Relaxed structures: In3GaTe2Se2

A uniaxial stress strained In3GaTe2Se2 along [1-100]. Positive strain is tensile. Indices refer to the conventional cell of the ordered crystal (P3m1). The atoms and the rest of the lattice relaxed, so that the only stress is the imposed one.

In3GaTe2Se2 (P3m1), relaxed in PBE+D3(BJ):
{"group": "P3m1", "cell": {"a": 4.12, "c": 16.815}, "sites": [["Ga", "1b", "1/3", "2/3", 0.9204], ["In", "1a", 0, 0, 0.4227], ["In", "1a", 0, 0, 0.5885], ["In", "1b", "1/3", "2/3", 0.0764], ["Se", "1b", "1/3", "2/3", 0.6626], ["Se", "1c", "2/3", "1/3", 0.1503], ["Te", "1b", "1/3", "2/3", 0.3337], ["Te", "1c", "2/3", "1/3", 0.8454]]}

In3GaTe2Se2 (P3m1), relaxed in r2SCAN+rVV10:
{"group": "P3m1", "cell": {"a": 4.106, "c": 17.108}, "sites": [["Ga", "1b", "1/3", "2/3", 0.9221], ["In", "1a", 0, 0, 0.4244], ["In", "1a", 0, 0, 0.5868], ["In", "1b", "1/3", "2/3", 0.0748], ["Se", "1b", "1/3", "2/3", 0.6586], ["Se", "1c", "2/3", "1/3", 0.1462], ["Te", "1b", "1/3", "2/3", 0.3377], ["Te", "1c", "2/3", "1/3", 0.8494]]}

In3GaTe2Se2 (P3m1), -1.5% uniaxial strain along [1-100], relaxed in PBE+D3(BJ):
{"group": "Cm", "cell": {"a": 7.029, "b": 4.137, "c": 16.881, "beta": 90.04}, "sites": [["Ga", "2a", 0.3339, 0, 0.0794], ["In", "2a", 0.3344, 0, 0.924], ["In", "2a", 0.4963, 0.5, 0.5769], ["In", "2a", 0.4972, 0.5, 0.4119], ["Se", "2a", 0.17, 0.5, 0.8496], ["Se", "2a", 0.3326, 0, 0.3373], ["Te", "2a", 0.1696, 0.5, 0.1546], ["Te", "2a", 0.3326, 0, 0.6664]]}

In3GaTe2Se2 (P3m1), -1.5% uniaxial strain along [1-100], relaxed in r2SCAN+rVV10:
{"group": "Cm", "cell": {"a": 7.004, "b": 4.124, "c": 17.175, "beta": 90.03}, "sites": [["Ga", "2a", 0.335, 0, 0.0776], ["In", "2a", 0.3355, 0, 0.9255], ["In", "2a", 0.4951, 0.5, 0.5753], ["In", "2a", 0.4963, 0.5, 0.4136], ["Se", "2a", 0.1711, 0.5, 0.8537], ["Se", "2a", 0.3318, 0, 0.3414], ["Te", "2a", 0.1705, 0.5, 0.1506], ["Te", "2a", 0.3315, 0, 0.6624]]}

In3GaTe2Se2 (P3m1), -3% uniaxial strain along [1-100], relaxed in PBE+D3(BJ):
{"group": "Cm", "cell": {"a": 6.922, "b": 4.158, "c": 16.928, "beta": 90.03}, "sites": [["Ga", "2a", 0.3388, 0, 0.0791], ["In", "2a", 0.3402, 0, 0.9243], ["In", "2a", 0.4871, 0.5, 0.5766], ["In", "2a", 0.4902, 0.5, 0.4122], ["Se", "2a", 0.1785, 0.5, 0.8495], ["Se", "2a", 0.3283, 0, 0.3371], ["Te", "2a", 0.1768, 0.5, 0.1547], ["Te", "2a", 0.3268, 0, 0.6665]]}

In3GaTe2Se2 (P3m1), -3% uniaxial strain along [1-100], relaxed in r2SCAN+rVV10:
{"group": "Cm", "cell": {"a": 6.898, "b": 4.144, "c": 17.226, "beta": 90.04}, "sites": [["Ga", "2a", 0.3389, 0, 0.0774], ["In", "2a", 0.3402, 0, 0.9258], ["In", "2a", 0.4873, 0.5, 0.575], ["In", "2a", 0.4901, 0.5, 0.4139], ["Se", "2a", 0.1784, 0.5, 0.8535], ["Se", "2a", 0.3281, 0, 0.3412], ["Te", "2a", 0.1767, 0.5, 0.1507], ["Te", "2a", 0.327, 0, 0.6625]]}

In3GaTe2Se2 (P3m1), -4.5% uniaxial strain along [1-100], relaxed in PBE+D3(BJ):
{"group": "Cm", "cell": {"a": 6.815, "b": 4.182, "c": 16.966, "beta": 90.03}, "sites": [["Ga", "2a", 0.3425, 0, 0.079], ["In", "2a", 0.3448, 0, 0.9245], ["In", "2a", 0.4791, 0.5, 0.5764], ["In", "2a", 0.4837, 0.5, 0.4124], ["Se", "2a", 0.186, 0.5, 0.8493], ["Se", "2a", 0.3247, 0, 0.3369], ["Te", "2a", 0.1833, 0.5, 0.1548], ["Te", "2a", 0.3225, 0, 0.6667]]}

In3GaTe2Se2 (P3m1), -4.5% uniaxial strain along [1-100], relaxed in r2SCAN+rVV10:
{"group": "Cm", "cell": {"a": 6.791, "b": 4.168, "c": 17.265, "beta": 90.06}, "sites": [["Ga", "2a", 0.3428, 0, 0.0773], ["In", "2a", 0.3449, 0, 0.9261], ["In", "2a", 0.4793, 0.5, 0.5748], ["In", "2a", 0.4835, 0.5, 0.4141], ["Se", "2a", 0.1859, 0.5, 0.8533], ["Se", "2a", 0.3243, 0, 0.341], ["Te", "2a", 0.1833, 0.5, 0.1508], ["Te", "2a", 0.3226, 0, 0.6626]]}

In3GaTe2Se2 (P3m1), -4.5% uniaxial strain along [1-100], other dimensions held, relaxed in PBE+D3(BJ):
{"group": "Cm", "cell": {"a": 6.815, "b": 4.12, "c": 16.815, "beta": 90.0}, "sites": [["Ga", "2a", 0.3393, 0, 0.9206], ["In", "2a", 0.341, 0, 0.0758], ["In", "2a", 0.4851, 0.5, 0.4232], ["In", "2a", 0.4886, 0.5, 0.588], ["Se", "2a", 0.1805, 0.5, 0.1525], ["Se", "2a", 0.3279, 0, 0.6649], ["Te", "2a", 0.1783, 0.5, 0.8435], ["Te", "2a", 0.326, 0, 0.3315]]}

In3GaTe2Se2 (P3m1), -4.5% uniaxial strain along [1-100], other dimensions held, relaxed in r2SCAN+rVV10:
{"group": "Cm", "cell": {"a": 6.791, "b": 4.106, "c": 17.109, "beta": 90.0}, "sites": [["Ga", "2a", 0.3402, 0, 0.9222], ["In", "2a", 0.342, 0, 0.0742], ["In", "2a", 0.4844, 0.5, 0.4248], ["In", "2a", 0.4877, 0.5, 0.5864], ["Se", "2a", 0.1813, 0.5, 0.1485], ["Se", "2a", 0.3269, 0, 0.6609], ["Te", "2a", 0.1789, 0.5, 0.8475], ["Te", "2a", 0.3252, 0, 0.3355]]}
